Relaxed structures: NaY2Zn8In

A uniaxial stress strained NaY2Zn8In along [001]. Positive strain is tensile. Indices refer to the conventional cell of the ordered crystal (Pmm2). The atoms and the rest of the lattice relaxed, so that the only stress is the imposed one.

NaY2Zn8In (Pmm2), relaxed in PBE (VASP):
{"group": "Pmm2", "cell": {"a": 4.489, "b": 6.686, "c": 7.771}, "sites": [["In", "1d", 0.5, 0.5, 0.4687], ["Na", "1b", 0, 0.5, 0.0327], ["Y", "1a", 0, 0, 0.9767], ["Y", "1c", 0.5, 0, 0.5241], ["Zn", "2g", 0, 0.2118, 0.331], ["Zn", "2g", 0, 0.2816, 0.6633], ["Zn", "2h", 0.5, 0.2185, 0.168], ["Zn", "2h", 0.5, 0.2788, 0.8366]]}

NaY2Zn8In (Pmm2), -0.8% uniaxial strain along [001], relaxed in PBE (VASP):
{"group": "Pmm2", "cell": {"a": 4.496, "b": 6.708, "c": 7.71}, "sites": [["In", "1d", 0.5, 0.5, 0.4683], ["Na", "1b", 0, 0.5, 0.0337], ["Y", "1a", 0, 0, 0.9755], ["Y", "1c", 0.5, 0, 0.5247], ["Zn", "2g", 0, 0.2108, 0.3308], ["Zn", "2g", 0, 0.2842, 0.6634], ["Zn", "2h", 0.5, 0.2179, 0.1682], ["Zn", "2h", 0.5, 0.2802, 0.8366]]}

NaY2Zn8In (Pmm2), +0.8% uniaxial strain along [001], relaxed in PBE (VASP):
{"group": "Pmm2", "cell": {"a": 4.48, "b": 6.666, "c": 7.834}, "sites": [["In", "1d", 0.5, 0.5, 0.4675], ["Na", "1b", 0, 0.5, 0.0329], ["Y", "1a", 0, 0, 0.9769], ["Y", "1c", 0.5, 0, 0.5243], ["Zn", "2g", 0, 0.2118, 0.3315], ["Zn", "2g", 0, 0.2812, 0.6632], ["Zn", "2h", 0.5, 0.2178, 0.1679], ["Zn", "2h", 0.5, 0.2778, 0.8366]]}

NaY2Zn8In (Pmm2), +1.6% uniaxial strain along [001], relaxed in PBE (VASP):
{"group": "Pmm2", "cell": {"a": 4.471, "b": 6.648, "c": 7.896}, "sites": [["In", "1d", 0.5, 0.5, 0.4664], ["Na", "1b", 0, 0.5, 0.0331], ["Y", "1a", 0, 0, 0.9769], ["Y", "1c", 0.5, 0, 0.5247], ["Zn", "2g", 0, 0.2116, 0.3317], ["Zn", "2g", 0, 0.2809, 0.663], ["Zn", "2h", 0.5, 0.2169, 0.1679], ["Zn", "2h", 0.5, 0.277, 0.8367]]}

NaY2Zn8In (Pmm2), +1.6% uniaxial strain along [001], other dimensions held, relaxed in PBE (VASP):
{"group": "Pmm2", "cell": {"a": 4.489, "b": 6.687, "c": 7.896}, "sites": [["In", "1d", 0.5, 0.5, 0.4672], ["Na", "1b", 0, 0.5, 0.033], ["Y", "1a", 0, 0, 0.9773], ["Y", "1c", 0.5, 0, 0.5242], ["Zn", "2g", 0, 0.2111, 0.3316], ["Zn", "2g", 0, 0.2801, 0.663], ["Zn", "2h", 0.5, 0.2163, 0.168], ["Zn", "2h", 0.5, 0.276, 0.8366]]}
